Relaxed structures: HfCrRuAl

In HfCrRuAl, one Cr atom in 8 was replaced by Ti or Mo. All runs used one cell of 32 atoms, in which the atoms and the lattice relaxed.

HfCrRuAl (F-43m), spin-polarized, relaxed in LDA (our DFT code):
{"group": "F-43m", "cell": {"a": 6.161}, "sites": [["Al", "4b", 0, 0, 0.5], ["Cr", "4d", 0.25, 0.25, 0.75], ["Hf", "4a", 0, 0, 0], ["Ru", "4c", 0.25, 0.25, 0.25]]}

HfCrRuAl (F-43m), spin-polarized, relaxed in GAM (VASP):
{"group": "F-43m", "cell": {"a": 6.306}, "sites": [["Al", "4b", 0, 0, 0.5], ["Cr", "4d", 0.25, 0.25, 0.75], ["Hf", "4a", 0, 0, 0], ["Ru", "4c", 0.25, 0.25, 0.25]]}

HfCrRuAl (F-43m), spin-polarized, relaxed in r2SCAN+rVV10 (our DFT code):
{"group": "F-43m", "cell": {"a": 6.26}, "sites": [["Al", "4b", 0, 0, 0.5], ["Cr", "4d", 0.25, 0.25, 0.75], ["Hf", "4a", 0, 0, 0], ["Ru", "4c", 0.25, 0.25, 0.25]]}

HfCrRuAl (F-43m), spin-polarized, relaxed in CAM-B3LYP (our DFT code):
{"group": "F-43m", "cell": {"a": 6.293}, "sites": [["Al", "4b", 0, 0, 0.5], ["Cr", "4d", 0.25, 0.25, 0.75], ["Hf", "4a", 0, 0, 0], ["Ru", "4c", 0.25, 0.25, 0.25]]}

HfCrRuAl (F-43m), spin-polarized, relaxed in HSE06 (our DFT code):
{"group": "F-43m", "cell": {"a": 6.289}, "sites": [["Al", "4b", 0, 0, 0.5], ["Cr", "4d", 0.25, 0.25, 0.75], ["Hf", "4a", 0, 0, 0], ["Ru", "4c", 0.25, 0.25, 0.25]]}

Ti substituting for Cr in HfCrRuAl (F-43m), 1 in 8, spin-polarized, relaxed in r2SCAN (our DFT code):
{"group": "F-43m", "cell": {"a": 12.583}, "sites": [["Al", "16e", 0.1241, 0.1241, 0.8759], ["Al", "16e", 0.1256, 0.1256, 0.3744], ["Cr", "4c", 0.25, 0.25, 0.25], ["Cr", "24f", 0, 0, 0.2499], ["Hf", "16e", 0.1241, 0.1241, 0.6241], ["Hf", "16e", 0.1253, 0.1253, 0.1253], ["Ru", "4a", 0, 0, 0], ["Ru", "4b", 0, 0, 0.5], ["Ru", "24g", 0.0003, 0.25, 0.75], ["Ti", "4d", 0.25, 0.25, 0.75]]}

Ti substituting for Cr in HfCrRuAl (F-43m), 1 in 8, spin-polarized, relaxed in PBEsol (GPAW):
{"group": "F-43m", "cell": {"a": 12.492}, "sites": [["Al", "16e", 0.1238, 0.1238, 0.8762], ["Al", "16e", 0.1256, 0.1256, 0.3744], ["Cr", "4c", 0.25, 0.25, 0.25], ["Cr", "24f", 0, 0, 0.2499], ["Hf", "16e", 0.1239, 0.1239, 0.6239], ["Hf", "16e", 0.1252, 0.1252, 0.1252], ["Ru", "4a", 0, 0, 0], ["Ru", "4b", 0, 0, 0.5], ["Ru", "24g", 0.0002, 0.25, 0.75], ["Ti", "4d", 0.25, 0.25, 0.75]]}

Ti substituting for Cr in HfCrRuAl (F-43m), 1 in 8, spin-polarized, relaxed in LDA (our DFT code):
{"group": "F-43m", "cell": {"a": 12.348}, "sites": [["Al", "16e", 0.1231, 0.1231, 0.8769], ["Al", "16e", 0.1259, 0.1259, 0.3741], ["Cr", "4c", 0.25, 0.25, 0.25], ["Cr", "24f", 0, 0, 0.2502], ["Hf", "16e", 0.1233, 0.1233, 0.6233], ["Hf", "16e", 0.1253, 0.1253, 0.1253], ["Ru", "4a", 0, 0, 0], ["Ru", "4b", 0, 0, 0.5], ["Ru", "24g", 0.0015, 0.25, 0.75], ["Ti", "4d", 0.25, 0.25, 0.75]]}

Ti substituting for Cr in HfCrRuAl (F-43m), 1 in 8, spin-polarized, relaxed in GAM (VASP):
{"group": "F-43m", "cell": {"a": 12.64}, "sites": [["Al", "16e", 0.1243, 0.1243, 0.8757], ["Al", "16e", 0.1256, 0.1256, 0.3744], ["Cr", "4c", 0.25, 0.25, 0.25], ["Cr", "24f", 0, 0, 0.2498], ["Hf", "16e", 0.124, 0.124, 0.624], ["Hf", "16e", 0.1253, 0.1253, 0.1253], ["Ru", "4a", 0, 0, 0], ["Ru", "4b", 0, 0, 0.5], ["Ru", "24g", 0.0005, 0.25, 0.75], ["Ti", "4d", 0.25, 0.25, 0.75]]}

Ti substituting for Cr in HfCrRuAl (F-43m), 1 in 8, spin-polarized, relaxed in r2SCAN+rVV10 (our DFT code):
{"group": "F-43m", "cell": {"a": 12.547}, "sites": [["Al", "16e", 0.1241, 0.1241, 0.8759], ["Al", "16e", 0.1256, 0.1256, 0.3744], ["Cr", "4c", 0.25, 0.25, 0.25], ["Cr", "24f", 0, 0, 0.2499], ["Hf", "16e", 0.1241, 0.1241, 0.6241], ["Hf", "16e", 0.1253, 0.1253, 0.1253], ["Ru", "4a", 0, 0, 0], ["Ru", "4b", 0, 0, 0.5], ["Ru", "24g", 0.0003, 0.25, 0.75], ["Ti", "4d", 0.25, 0.25, 0.75]]}

Mo substituting for Cr in HfCrRuAl (F-43m), 1 in 8, spin-polarized, relaxed in r2SCAN (our DFT code):
{"group": "F-43m", "cell": {"a": 12.587}, "sites": [["Al", "16e", 0.125, 0.125, 0.875], ["Al", "16e", 0.1255, 0.1255, 0.3745], ["Cr", "4c", 0.25, 0.25, 0.25], ["Cr", "24f", 0, 0, 0.2499], ["Hf", "16e", 0.1246, 0.1246, 0.6246], ["Hf", "16e", 0.1254, 0.1254, 0.1254], ["Mo", "4d", 0.25, 0.25, 0.75], ["Ru", "4a", 0, 0, 0], ["Ru", "4b", 0, 0, 0.5], ["Ru", "24g", 0.0008, 0.25, 0.25]]}

Mo substituting for Cr in HfCrRuAl (F-43m), 1 in 8, spin-polarized, relaxed in PBEsol (GPAW):
{"group": "F-43m", "cell": {"a": 12.494}, "sites": [["Al", "16e", 0.1251, 0.1251, 0.8749], ["Al", "16e", 0.1255, 0.1255, 0.3745], ["Cr", "4c", 0.25, 0.25, 0.25], ["Cr", "24f", 0, 0, 0.2498], ["Hf", "16e", 0.1246, 0.1246, 0.6246], ["Hf", "16e", 0.1253, 0.1253, 0.1253], ["Mo", "4d", 0.25, 0.25, 0.75], ["Ru", "4a", 0, 0, 0], ["Ru", "4b", 0, 0, 0.5], ["Ru", "24g", 0.001, 0.25, 0.25]]}

Mo substituting for Cr in HfCrRuAl (F-43m), 1 in 8, spin-polarized, relaxed in LDA (our DFT code):
{"group": "F-43m", "cell": {"a": 12.36}, "sites": [["Al", "16e", 0.125, 0.125, 0.875], ["Al", "16e", 0.1254, 0.1254, 0.3746], ["Cr", "4c", 0.25, 0.25, 0.25], ["Cr", "24f", 0, 0, 0.2497], ["Hf", "16e", 0.1245, 0.1245, 0.6245], ["Hf", "16e", 0.1253, 0.1253, 0.1253], ["Mo", "4d", 0.25, 0.25, 0.75], ["Ru", "4a", 0, 0, 0], ["Ru", "4b", 0, 0, 0.5], ["Ru", "24g", 0.0012, 0.25, 0.25]]}

Mo substituting for Cr in HfCrRuAl (F-43m), 1 in 8, spin-polarized, relaxed in GAM (VASP):
{"group": "F-43m", "cell": {"a": 12.639}, "sites": [["Al", "16e", 0.1253, 0.1253, 0.8747], ["Al", "16e", 0.1255, 0.1255, 0.3745], ["Cr", "4c", 0.25, 0.25, 0.25], ["Cr", "24f", 0, 0, 0.2498], ["Hf", "16e", 0.1246, 0.1246, 0.6246], ["Hf", "16e", 0.1254, 0.1254, 0.1254], ["Mo", "4d", 0.25, 0.25, 0.75], ["Ru", "4a", 0, 0, 0], ["Ru", "4b", 0, 0, 0.5], ["Ru", "24g", 0.0004, 0.25, 0.25]]}

Mo substituting for Cr in HfCrRuAl (F-43m), 1 in 8, spin-polarized, relaxed in r2SCAN+rVV10 (our DFT code):
{"group": "F-43m", "cell": {"a": 12.552}, "sites": [["Al", "16e", 0.1249, 0.1249, 0.8751], ["Al", "16e", 0.1255, 0.1255, 0.3745], ["Cr", "4c", 0.25, 0.25, 0.25], ["Cr", "24f", 0, 0, 0.2499], ["Hf", "16e", 0.1245, 0.1245, 0.6245], ["Hf", "16e", 0.1254, 0.1254, 0.1254], ["Mo", "4d", 0.25, 0.25, 0.75], ["Ru", "4a", 0, 0, 0], ["Ru", "4b", 0, 0, 0.5], ["Ru", "24g", 0.0008, 0.25, 0.25]]}
